Relaxed structures: Cd4HgS4Se

In Cd4HgS4Se, one Cd atom in 12 (site 1 of 4) was replaced by Al or In. All runs used one cell of 30 atoms, in which the atoms and the lattice relaxed.

Al substituting for Cd (site 1 of 4) in Cd4HgS4Se (P1), 1 in 12, relaxed in r2SCAN:
30
Lattice="1.5933 -4.1924 -5.6913 1.605 8.3844 -5.6877 9.3031 -2.0859 5.7238" pbc="T T T"
Cd 4.445 2.146 -7.95
Hg 8.378 2.141 -6.74
S 4.051 0.027 -6.581
S 4.075 4.192 -6.484
Cd 1.677 -0.019 -5.703
Cd 1.686 4.194 -5.638
S 8.025 0.004 -5.365
S 8.067 4.255 -5.32
Cd 5.627 0.029 -4.547
Cd 5.676 4.175 -4.46
S 1.307 -2.305 -4.426
S 1.327 6.497 -4.391
S 1.23 2.065 -4.285
Cd 9.745 0.06 -3.52
Cd 9.771 4.156 -3.463
S 5.114 -2.051 -3.153
S 5.142 2.074 -3.114
S 5.236 6.296 -3.114
Cd 2.752 2.097 -2.252
Cd 2.754 -2.146 -2.248
Se 9.313 -2.062 -2.007
Se 9.295 2.097 -1.92
Hg 6.76 -2.057 -1.169
Hg 6.73 2.066 -1.09
S 2.232 -0.027 -0.794
Al 0.095 -0.014 0.022
S 6.36 -0.021 0.371
Cd 3.97 0.02 1.208
Cd 8.102 -0.014 2.214
Se 7.872 -2.122 3.874

In substituting for Cd (site 1 of 4) in Cd4HgS4Se (P1), 1 in 12, relaxed in r2SCAN:
30
Lattice="1.6136 -4.2182 -5.7289 1.6182 8.444 -5.7332 9.3277 -2.1089 5.7429" pbc="T T T"
Cd 4.458 2.124 -7.978
Hg 8.332 2.117 -6.83
S 4.088 0.011 -6.591
S 4.089 4.222 -6.571
Cd 1.707 0.023 -5.703
Cd 1.702 4.204 -5.692
S 8.057 -0.012 -5.419
S 8.062 4.249 -5.417
Cd 5.662 0.007 -4.558
Cd 5.672 4.219 -4.539
S 1.276 -2.142 -4.319
S 1.269 2.109 -4.294
S 1.271 6.371 -4.318
Cd 9.734 0.013 -3.52
Cd 9.752 4.202 -3.533
S 5.204 -2.096 -3.178
S 5.213 2.108 -3.175
S 5.21 6.337 -3.188
Cd 2.84 -2.143 -2.251
Cd 2.831 2.137 -2.276
Se 9.353 -2.108 -1.996
Se 9.34 2.118 -1.981
Hg 6.801 -2.103 -1.155
Hg 6.781 2.092 -1.135
S 2.438 0 -0.846
In 0.069 -0.004 0.018
S 6.437 -0.008 0.315
Cd 4.061 0.008 1.208
Cd 8.155 0.018 2.182
Se 7.72 -2.108 3.75
